Computed properties of Nb7Au (Im-3m)

This crystal was built from Nb (Im-3m) by replacing 12.5% of the Nb by Au in an ordered pattern.

How was it computed?
The geometry is from PBEsol (VASP, 450 eV cutoff) under symmetry constraints. Values from the machine-learned potential PET-OMAD-S follow a separate relaxation.

Computing times, on virtual CPUs of a shared server
Method | k-points | One run
PBEsol (VASP) | 8×8×8 | 2.5 min on 1 CPU
rSCAN (VASP) | 8×8×8 | 5.5 min on 1 CPU
PET-OMAD-S | n/a | under 1 s on 1 CPU
One run is the wall time to compute the 8-atom cell from scratch, at fixed geometry with those k-points, plus any analysis of its bands, orbitals and charges, which differs between methods.

The thermal expansion is from quasi-harmonic theory to first order, for the perfect crystal. Against 85 measured crystals, PBEsol's mean coefficient was typically 8% off in insulators and 12% in metals, mostly too low, and one time in ten a quarter off or more. The phonons were computed in supercells, with k-meshes of their own and a smearing of 0.3 eV. The learned potential's expansion is only a rough guide: typically 10% off PBEsol's, and at times a third or more. A metal's electrons add a small part, which the learned potential leaves out. The heat capacity is that of harmonic phonons and any free electrons at the static lattice, with the work of expansion. Against 97 measured crystals, PBEsol's heat capacity was typically 1.5% off, and one time in ten 5% or more.

Where are the atoms?
The crystal is cubic (Im-3m). Its primitive cell in extended XYZ format, in Å:
8
Lattice="-3.2556 3.2556 3.2556 3.2556 -3.2556 3.2556 3.2556 3.2556 -3.2556" pbc="T T T"
Au 0 0 0
Nb 1.628 1.628 -1.628
Nb 1.628 -1.628 1.628
Nb 3.256 0 0
Nb -1.628 1.628 1.628
Nb 0 3.256 0
Nb 0 0 3.256
Nb 1.628 1.628 1.628

What does the calculation predict?
Property | PBEsol | PET-OMAD-S
Formation energy (eV/atom) | −0.068 | −0.040
Volume per atom (Å³) | 17.25 | 17.35
Mean linear thermal expansion coefficient at 300 K (10⁻⁶/K) | 7.46 | 8.26
Heat capacity at constant pressure at 300 K (J/(K·mol of atoms)) | 24.6 | 24.2

It has no band gap in PBEsol, and the states at the Fermi level are mainly Nb d.

What is known of its stability?
At 0 K, PBEsol finds no imaginary vibration at the zone centre. Its PBEsol energy of mixing from Nb and Au in the Im-3m structure is −64 meV/atom.